Relaxed structures: In4N2PSb

One point defect at a time was put into In4N2PSb: N vacancy (site 1 of 2); P vacancy. The perfect cell has 32 atoms. Its lattice was held, and the atoms relaxed.

A neutral N vacancy (site 1 of 2) in In4N2PSb (P1), 32-atom cell, relaxed in r2SCAN:
31
Lattice="-6.7822 -5.7252 -0.0977 -5.6481 1.9084 -6.9446 1.1341 -7.6336 -6.8469" pbc="T T T"
In -7.973 -9.414 -11.877
N -5.728 -5.844 -11.607
In -5.282 -7.679 -10.469
In -5.32 -4.053 -10.193
P -2.661 -7.666 -10.073
P -9.506 -9.495 -9.874
P -9.534 -5.671 -9.863
In -8.41 -3.632 -8.932
In -1.713 -5.797 -8.716
In -8.54 -7.565 -8.591
N -6.341 -11.56 -8.5
N -6.371 -7.558 -8.463
N -6.388 -3.856 -8.162
In -6.109 -9.574 -7.461
In -6.045 -5.755 -7.009
In 0.675 -7.629 -6.869
In -6.05 -1.932 -6.933
Sb -10.082 -3.73 -6.722
Sb -3.386 -9.337 -6.599
Sb -3.252 -5.564 -6.409
Sb -3.315 -2.705 -5.923
In -8.97 -5.787 -5.267
In -0.525 -3.836 -4.852
In -2.212 -7.588 -4.796
N -6.872 -5.623 -4.834
N -6.954 -1.883 -4.792
In -6.456 -3.787 -3.656
P -3.799 -3.679 -3.46
In -6.504 -7.378 -3.378
In -2.817 -1.937 -1.884
N -0.734 -1.876 -1.188

A neutral N vacancy (site 1 of 2) in In4N2PSb (P1), 32-atom cell, relaxed in PBEsol:
31
Lattice="-6.8043 -5.6608 -0.1161 -5.6861 1.8869 -6.8997 1.1182 -7.5477 -6.7836" pbc="T T T"
In -8.014 -9.272 -11.776
N -5.753 -5.774 -11.519
In -5.303 -7.599 -10.377
In -5.34 -4.002 -10.109
P -2.693 -7.593 -10.011
P -9.565 -9.385 -9.8
P -9.617 -5.6 -9.801
In -8.426 -3.591 -8.884
In -1.743 -5.75 -8.631
In -8.579 -7.461 -8.522
N -6.392 -11.437 -8.435
N -6.409 -7.473 -8.396
N -6.412 -3.814 -8.102
In -6.181 -9.472 -7.382
In -6.066 -5.704 -6.956
In -6.089 -1.899 -6.892
In 0.652 -7.536 -6.813
Sb -10.143 -3.628 -6.712
Sb -3.441 -9.193 -6.568
Sb -3.275 -5.52 -6.323
Sb -3.354 -2.628 -5.928
In -9.004 -5.696 -5.285
N -6.907 -5.575 -4.819
In -0.689 -3.832 -4.801
N -6.983 -1.862 -4.767
In -2.197 -7.535 -4.719
In -6.477 -3.754 -3.639
P -3.802 -3.665 -3.494
In -6.556 -7.319 -3.383
In -2.826 -1.945 -1.89
N -0.748 -1.858 -1.187

A neutral P vacancy in In4N2PSb (P1), 32-atom cell, relaxed in r2SCAN:
31
Lattice="-6.7822 -5.7252 -0.0977 -5.6481 1.9084 -6.9446 1.1341 -7.6336 -6.8469" pbc="T T T"
In -7.822 -9.505 -11.979
N -5.671 -5.718 -11.587
In -5.264 -7.655 -10.439
In -5.17 -3.837 -10.369
P -9.376 -9.582 -10.037
P -9.389 -5.639 -10.047
P -2.644 -7.716 -9.936
In -8.386 -3.597 -8.932
In -8.471 -7.618 -8.772
In -1.725 -5.784 -8.574
N -6.349 -7.657 -8.32
N -6.301 -3.816 -8.326
N -6.517 -11.462 -7.957
In -6.113 -5.765 -7.094
In -6.029 -1.86 -7.06
In -6.17 -9.571 -6.916
In 0.712 -7.624 -6.882
Sb -10.033 -3.834 -6.77
Sb -3.315 -9.472 -6.678
Sb -3.394 -5.328 -6.361
Sb -3.289 -2.329 -6.418
In -8.956 -5.758 -5.119
In -2.133 -7.593 -5.034
N -6.86 -5.881 -4.952
N -6.833 -1.78 -4.935
N -6.767 -9.55 -4.679
In -2.145 -3.807 -4.26
In -6.076 -3.8 -3.709
In -6.321 -7.597 -3.596
In -2.728 -2.098 -1.955
N -0.623 -1.881 -1.368

A neutral P vacancy in In4N2PSb (P1), 32-atom cell, relaxed in PBEsol:
31
Lattice="-6.8043 -5.6608 -0.1161 -5.6861 1.8869 -6.8997 1.1182 -7.5477 -6.7836" pbc="T T T"
In -7.876 -9.408 -11.872
N -5.709 -5.652 -11.526
In -5.311 -7.57 -10.355
In -5.215 -3.792 -10.3
P -9.454 -9.469 -9.959
P -9.451 -5.542 -9.987
P -2.698 -7.661 -9.841
In -8.436 -3.505 -8.879
In -8.523 -7.506 -8.714
In -1.752 -5.736 -8.506
N -6.398 -7.56 -8.265
N -6.35 -3.768 -8.268
N -6.504 -11.333 -8.046
In -6.167 -5.678 -7.034
In -6.083 -1.854 -6.993
In -6.2 -9.455 -6.922
In 0.694 -7.547 -6.856
Sb -10.098 -3.798 -6.741
Sb -3.347 -9.374 -6.632
Sb -3.337 -2.287 -6.372
Sb -3.433 -5.277 -6.319
In -8.987 -5.688 -5.074
In -2.136 -7.515 -4.994
N -6.887 -5.771 -4.884
N -6.874 -1.794 -4.866
N -6.777 -9.441 -4.693
In -2.131 -3.766 -4.277
In -6.346 -7.512 -3.573
In -6.175 -3.766 -3.563
In -2.739 -2.133 -1.951
N -0.631 -1.874 -1.365
